TaW4 (C2/m)

The starting structure is that of W (Im-3m), with 1/5 of the W replaced by Ta in one ordered arrangement.

How was it computed?
We optimised the atoms and lattice with plane-wave PBEsol in GPAW, keeping the symmetry. For comparison we relaxed it with the machine-learned potential PET-OMat-S.

Computing times, on virtual CPUs of a shared server
Method | k-points | One run
PBEsol (GPAW) | 9×9×14 | 2.6 min on 8 CPUs
PET-OMat-S | n/a | under 1 s on 1 CPU
One run is the wall time to compute the 5-atom cell from scratch, at fixed geometry with those k-points, plus any analysis of its bands, orbitals and charges, which differs between methods.

The density of states is a broadened average over interpolated bands, and can be 20% or more from the value at the Fermi level itself.

What does the calculation predict?
Method | Formation energy (eV/atom) | Volume per atom (Å³) | Bulk modulus (GPa) | Density of states at E_F (states/eV per atom)
PBEsol | −0.068 | 16.01 | n/a | 0.38
PET-OMat-S | −0.064 | 16.50 | 273 | n/a

It has no band gap in PBEsol, and the states at the Fermi level are mainly W d.

What is known of its stability?
At 0 K, PET-OMat-S finds no imaginary vibration in a supercell of 80 atoms.

Where are the atoms?
data_TaW4
_symmetry_space_group_name_H-M 'C2/m'
_symmetry_Int_Tables_number 12
_cell_length_a 13.084
_cell_length_b 4.485
_cell_length_c 2.754
_cell_angle_alpha 90
_cell_angle_beta 98.03
_cell_angle_gamma 90
loop_
_atom_site_label
_atom_site_fract_x
_atom_site_fract_y
_atom_site_fract_z
Ta1 0 0 0
W1 0.3985 0 0.5961
W2 0.2008 0 0.7968